Relaxed structures: Mo2Co

In Mo2Co at 3 GPa, every Co atom was replaced by Ni, Ru, Rh or Ir. Each began in the structure of Mo2Co, and the atoms and the lattice relaxed at 3 GPa within its symmetry.

Mo2Ni (Fm-3m), at 3 GPa, relaxed in LDA (VASP):
{"group": "Fm-3m", "cell": {"a": 5.626}, "sites": [["Mo", "8c", 0.25, 0.25, 0.25], ["Ni", "4a", 0, 0, 0]]}

Mo2Ru (Fm-3m), at 3 GPa, relaxed in LDA (VASP):
{"group": "Fm-3m", "cell": {"a": 5.858}, "sites": [["Mo", "8c", 0.25, 0.25, 0.25], ["Ru", "4a", 0, 0, 0]]}

Mo2Rh (Fm-3m), at 3 GPa, relaxed in LDA (VASP):
{"group": "Fm-3m", "cell": {"a": 5.862}, "sites": [["Mo", "8c", 0.25, 0.25, 0.25], ["Rh", "4a", 0, 0, 0]]}

Mo2Ir (Fm-3m), at 3 GPa, relaxed in LDA (VASP):
{"group": "Fm-3m", "cell": {"a": 5.917}, "sites": [["Ir", "4a", 0, 0, 0], ["Mo", "8c", 0.25, 0.25, 0.25]]}
